Relaxed structures: CoCuAl3

Films of CoCuAl3 with (11-20) faces were cut to different thicknesses. Each has the bulk's composition, and bare surfaces. The in-plane lattice was held at the bulk's, and all atoms relaxed.

The (11-20) surface of CoCuAl3 (R3m), 4.1 Å film, spin-polarized, relaxed in PBEsol:
15
Lattice="10.5763 -0.0004 0 -0.7097 4.6925 0 0 0 15.7398" pbc="T T F"
Al 8.388 0.482 6.393
Al -0.104 2.302 6.402
Al 5.701 3.271 6.41
Cu 3.893 1.479 6.672
Co 1.511 4.17 6.788
Al 0.145 0.016 7.87
Al 6.045 0.927 7.87
Co 1.79 1.922 7.87
Al 8.041 2.812 7.87
Cu 3.691 3.761 7.87
Co 1.511 4.17 8.952
Cu 3.893 1.479 9.068
Al 8.388 0.482 9.347
Al -0.104 2.302 9.338
Al 5.701 3.271 9.33

The (11-20) surface of CoCuAl3 (R3m), 4.1 Å film, spin-polarized, relaxed in r2SCAN:
15
Lattice="10.5969 -0.0076 0 -0.7142 4.7227 0 0 0 15.7398" pbc="T T F"
Al 8.395 0.459 6.417
Al -0.148 2.294 6.416
Al 5.711 3.323 6.425
Cu 3.942 1.515 6.661
Co 1.52 4.205 6.758
Al 6.073 0.95 7.87
Co 1.825 1.865 7.87
Al 8.041 2.81 7.87
Cu 3.698 3.829 7.87
Al -0.609 4.69 7.87
Co 1.52 4.205 8.981
Cu 3.942 1.515 9.079
Al 8.395 0.459 9.323
Al -0.148 2.294 9.324
Al 5.711 3.323 9.315

The (11-20) surface of CoCuAl3 (R3m), 5.5 Å film, spin-polarized, relaxed in PBEsol:
20
Lattice="10.5763 -0.0004 0 -0.7097 4.6925 0 0 0 17.1097" pbc="T T F"
Al 8.402 0.465 6.359
Al -0.053 2.392 6.397
Al 5.643 3.22 6.405
Cu 3.897 1.406 6.801
Co 1.503 4.192 6.948
Al 0.138 0.096 7.827
Al 6.079 0.872 7.788
Al 8.043 2.819 7.76
Cu 3.664 3.731 7.83
Co 1.797 1.921 7.868
Co 1.442 4.267 9.242
Al 8.398 0.473 9.349
Cu 4.019 1.385 9.28
Al -0.217 2.443 9.283
Al 5.724 3.219 9.322
Co 1.858 1.845 10.162
Cu 3.542 3.752 10.309
Al 0.302 0.046 10.713
Al 5.997 0.874 10.704
Al 8.047 2.811 10.75

The (11-20) surface of CoCuAl3 (R3m), 5.5 Å film, spin-polarized, relaxed in r2SCAN (doubtful):
20
Lattice="10.5969 -0.0076 0 -0.7142 4.7227 0 0 0 17.1097" pbc="T T F"
Al 8.41 0.465 6.392
Al -0.101 2.338 6.421
Al 5.67 3.302 6.425
Cu 3.939 1.492 6.751
Co 1.536 4.239 6.927
Al 0.097 0.016 7.836
Al 6.091 0.925 7.787
Co 1.812 1.818 7.85
Al 8.041 2.832 7.769
Cu 3.68 3.795 7.856
Al 8.398 0.47 9.341
Cu 4.037 1.433 9.254
Al -0.26 2.377 9.274
Al 5.734 3.286 9.323
Co 1.455 4.18 9.26
Co 1.893 1.878 10.183
Cu 3.582 3.853 10.359
Al 6.027 0.941 10.684
Al 8.052 2.826 10.718
Al -0.458 4.7 10.689

The (11-20) surface of CoCuAl3 (R3m), 6.8 Å film, spin-polarized, relaxed in PBEsol:
25
Lattice="10.5763 -0.0004 0 -0.7097 4.6925 0 0 0 18.4796" pbc="T T F"
Al 8.408 0.483 6.356
Al 0.037 2.391 6.434
Al 5.615 3.228 6.373
Cu 3.842 1.496 6.784
Co 1.559 4.225 6.977
Al 6.023 0.89 7.736
Al 8.057 2.812 7.705
Al 0.148 0.066 7.805
Co 1.785 1.847 7.992
Cu 3.661 3.725 7.962
Al 8.374 0.491 9.24
Cu 3.937 1.359 9.24
Al -0.197 2.424 9.24
Al 5.75 3.183 9.24
Co 1.47 4.177 9.24
Co 1.785 1.847 10.487
Cu 3.661 3.725 10.517
Al 0.148 0.066 10.675
Al 6.023 0.89 10.743
Al 8.057 2.812 10.774
Co 1.559 4.225 11.503
Cu 3.842 1.496 11.695
Al 0.037 2.391 12.046
Al 8.408 0.483 12.124
Al 5.615 3.228 12.106

The (11-20) surface of CoCuAl3 (R3m), 6.8 Å film, spin-polarized, relaxed in r2SCAN (doubtful):
25
Lattice="10.5969 -0.0076 0 -0.7142 4.7227 0 0 0 18.4796" pbc="T T F"
Al 8.419 0.478 6.404
Al 5.683 3.272 6.409
Al -0.028 2.379 6.452
Cu 3.919 1.548 6.77
Co 1.559 4.34 6.974
Al 8.054 2.821 7.745
Al 0.104 0.026 7.837
Al 6.063 0.908 7.766
Cu 3.688 3.778 7.931
Co 1.818 1.889 7.952
Al 8.37 0.46 9.24
Cu 3.927 1.298 9.24
Al -0.274 2.358 9.24
Al 5.747 3.206 9.24
Co 1.424 4.038 9.24
Co 1.818 1.889 10.527
Cu 3.688 3.778 10.548
Al 0.104 0.026 10.643
Al 6.063 0.908 10.713
Al 8.054 2.821 10.734
Co 1.559 4.34 11.506
Cu 3.919 1.548 11.71
Al -0.028 2.379 12.028
Al 8.419 0.478 12.076
Al 5.683 3.272 12.071

The (11-20) surface of CoCuAl3 (R3m), 8.2 Å film, spin-polarized, relaxed in PBEsol:
30
Lattice="10.5763 -0.0004 0 -0.7097 4.6925 0 0 0 19.8495" pbc="T T F"
Al 8.399 0.482 6.401
Al 5.591 3.194 6.42
Al 0.069 2.43 6.452
Cu 3.829 1.488 6.831
Co 1.566 4.231 7.05
Al 6.017 0.861 7.719
Al 8.056 2.816 7.686
Al 0.159 0.099 7.799
Co 1.79 1.865 8.05
Cu 3.658 3.712 8.018
Al 8.385 0.479 9.221
Al -0.189 2.466 9.244
Al 5.732 3.171 9.242
Cu 3.953 1.336 9.302
Co 1.474 4.214 9.321
Co 1.829 1.868 10.529
Cu 3.598 3.682 10.547
Al 0.166 0.12 10.605
Al 6.087 0.825 10.608
Al 8.031 2.825 10.629
Cu 4.013 1.365 11.832
Co 1.435 4.212 11.8
Al -0.196 2.445 12.05
Al 5.662 3.207 12.131
Al 8.411 0.47 12.163
Co 1.921 1.885 12.799
Cu 3.474 3.834 13.019
Al 0.424 0.084 13.398
Al 5.946 0.848 13.429
Al 8.045 2.828 13.448

The (11-20) surface of CoCuAl3 (R3m), 8.2 Å film, spin-polarized, relaxed in r2SCAN (doubtful):
30
Lattice="10.5969 -0.0076 0 -0.7142 4.7227 0 0 0 19.8495" pbc="T T F"
Al 8.385 0.481 6.431
Al 5.611 3.222 6.45
Al -0.037 2.403 6.471
Cu 3.866 1.493 6.824
Co 1.57 4.224 7.003
Al 6.045 0.871 7.743
Al 8.056 2.831 7.719
Al 0.103 0.065 7.773
Cu 3.665 3.734 8.018
Co 1.796 1.774 8.057
Al 8.411 0.486 9.235
Al -0.192 2.507 9.235
Al 5.766 3.216 9.245
Cu 4.028 1.366 9.296
Co 1.507 4.34 9.357
Co 1.865 1.979 10.492
Al 0.165 0.146 10.614
Al 6.123 0.855 10.604
Al 8.054 2.848 10.614
Cu 3.671 3.728 10.554
Cu 4.022 1.373 11.831
Co 1.438 4.135 11.792
Al 8.413 0.469 12.131
Al -0.254 2.426 12.076
Al 5.688 3.232 12.106
Co 1.927 1.863 12.846
Cu 3.509 3.854 13.025
Al 0.32 0.042 13.379
Al 5.968 0.861 13.4
Al 8.028 2.842 13.418
